Relaxed structures: In2GaAlN4

In In2GaAlN4, every In atom was replaced by As or Y. Each began in the structure of In2GaAlN4, and the atoms and the lattice relaxed within its symmetry.

Y2GaAlN4 (P3m1), relaxed in PBE:
{"group": "P3m1", "cell": {"a": 3.524, "c": 11.015}, "sites": [["Al", "1a", 0, 0, 0.7473], ["Ga", "1a", 0, 0, 0.2486], ["N", "1a", 0, 0, 0.0723], ["N", "1a", 0, 0, 0.5783], ["N", "1c", "2/3", "1/3", 0.2977], ["N", "1c", "2/3", "1/3", 0.7917], ["Y", "1c", "2/3", "1/3", 0.0042], ["Y", "1c", "2/3", "1/3", 0.51]]}

As2GaAlN4 (P3m1), held on the lattice of In2GaAlN4, relaxed in PBE:
{"group": "P3m1", "cell": {"a": 3.366, "c": 11.06}, "sites": [["Al", "1a", 0, 0, 0.7253], ["As", "1c", "2/3", "1/3", 0.0257], ["As", "1c", "2/3", "1/3", 0.5124], ["Ga", "1a", 0, 0, 0.2799], ["N", "1a", 0, 0, 0.1021], ["N", "1a", 0, 0, 0.5364], ["N", "1c", "2/3", "1/3", 0.3312], ["N", "1c", "2/3", "1/3", 0.737]]}
